Relaxed structures: ZrHf2Nb2N5

In ZrHf2Nb2N5, a fraction x of the Nb atoms was replaced by Ta. Every composition used one cell of 10 atoms with 2 of these sites, and the atoms and the lattice relaxed.

ZrHf2Ta2N5 (Imm2), unstable to distortion according to a learned potential, relaxed in PBE:
{"group": "Imm2", "cell": {"a": 3.184, "b": 4.501, "c": 15.91}, "sites": [["Hf", "2a", 0, 0, 0.1994], ["Hf", "2a", 0, 0, 0.8035], ["N", "2b", 0, 0.5, 0.2024], ["N", "2b", 0, 0.5, 0.4036], ["N", "2b", 0, 0.5, 0.5994], ["N", "2b", 0, 0.5, 0.8002], ["N", "2b", 0, 0.5, 0.9944], ["Ta", "2a", 0, 0, 0.0014], ["Ta", "2a", 0, 0, 0.3992], ["Zr", "2a", 0, 0, 0.5966]]}
